Relaxed structures: PdSbSe

One point defect at a time was put into PdSbSe: Sb vacancy; C interstitial. The perfect cell has 24 atoms. Its lattice was held, and the atoms relaxed.

PdSbSe (P213), relaxed in r2SCAN (VASP):
{"group": "P2_13", "cell": {"a": 6.389}, "sites": [["Pd", "4a", 0.2483, 0.2517, 0.7483], ["Sb", "4a", 0.1279, 0.1279, 0.1279], ["Se", "4a", 0.1328, 0.6328, 0.8672]]}

A neutral Sb vacancy in PdSbSe (P213), 24-atom cell, relaxed in r2SCAN (VASP):
{"group": "R3", "cell": {"a": 9.035, "c": 22.131}, "sites": [["Pd", "3a", 0, 0, 0.1234], ["Pd", "3a", 0, 0, 0.6242], ["Pd", "9b", 0.1671, 0.8302, 0.9575], ["Pd", "9b", 0.1694, 0.8266, 0.4598], ["Sb", "3a", 0, 0, 0.9354], ["Sb", "9b", 0.0049, 0.253, 0.6897], ["Sb", "9b", 0.0072, 0.2537, 0.1875], ["Se", "3a", 0, 0, 0.3188], ["Se", "3a", 0, 0, 0.8165], ["Se", "9b", 0.0798, 0.6707, 0.7277], ["Se", "9b", 0.0912, 0.6729, 0.2258]]}

A neutral Sb vacancy in PdSbSe (P213), 24-atom cell, relaxed in PBEsol (VASP):
{"group": "R3", "cell": {"a": 8.927, "c": 21.867}, "sites": [["Pd", "3a", 0, 0, 0.1217], ["Pd", "3a", 0, 0, 0.6231], ["Pd", "9b", 0.1637, 0.8255, 0.9578], ["Pd", "9b", 0.1651, 0.8222, 0.4601], ["Sb", "3a", 0, 0, 0.9365], ["Sb", "9b", 0.0004, 0.2516, 0.6891], ["Sb", "9b", 0.0029, 0.252, 0.1869], ["Se", "3a", 0, 0, 0.3204], ["Se", "3a", 0, 0, 0.8151], ["Se", "9b", 0.08, 0.6687, 0.7281], ["Se", "9b", 0.0897, 0.6711, 0.2265]]}

A neutral C interstitial in PdSbSe (P213), 24-atom cell, relaxed in r2SCAN (VASP):
25
Lattice="6.3886 0 6.3886 0 6.3886 6.3886 0 -6.3886 6.3886" pbc="T T T"
Sb 2.374 -0.878 3.997
Pd 1.541 1.566 4.683
Se 0.977 -2.506 5.535
Se 0.835 3.984 5.542
Sb 0.732 -5.644 7.108
Sb 0.731 0.743 7.107
Se 3.971 -0.821 7.21
Pd 1.553 -1.681 7.917
Pd 4.71 1.659 7.867
Pd 1.491 4.722 8.022
Se 2.261 -4.115 8.637
Sb 5.393 -2.436 8.726
Se 2.295 2.308 8.671
Se 5.548 0.988 10.246
Sb 2.35 -0.983 10.315
C 4.147 -2.229 10.523
Pd 1.646 1.504 11.086
Pd 4.809 4.821 11.184
Pd 5.325 -1.05 11.703
Sb 3.939 -4.026 11.769
Sb 4.011 2.386 11.873
Se 3.869 -0.828 13.741
Pd 4.696 1.554 14.318
Sb 5.498 -2.366 15.138
Se 5.555 0.848 16.736

A neutral C interstitial in PdSbSe (P213), 24-atom cell, relaxed in PBEsol (VASP):
25
Lattice="6.3124 0 6.3124 0 6.3124 6.3124 0 -6.3124 6.3124" pbc="T T T"
Sb 2.37 -0.854 3.935
Pd 1.512 1.572 4.596
Se 0.964 -2.499 5.478
Se 0.81 3.915 5.496
Sb 0.696 -5.604 6.996
Sb 0.662 0.675 6.962
Se 3.903 -0.792 7.11
Pd 1.559 -1.691 7.811
Pd 4.626 1.624 7.777
Pd 1.477 4.639 7.912
Se 2.244 -4.055 8.544
Sb 5.35 -2.418 8.639
Se 2.283 2.296 8.583
Se 5.491 0.975 10.101
Sb 2.339 -0.95 10.18
C 4.124 -2.176 10.424
Pd 1.612 1.489 10.926
Pd 4.782 4.794 11.082
Sb 3.881 -3.961 11.649
Pd 5.303 -0.998 11.604
Sb 3.949 2.382 11.745
Se 3.801 -0.808 13.576
Pd 4.608 1.525 14.171
Sb 5.446 -2.352 14.981
Se 5.508 0.823 16.515
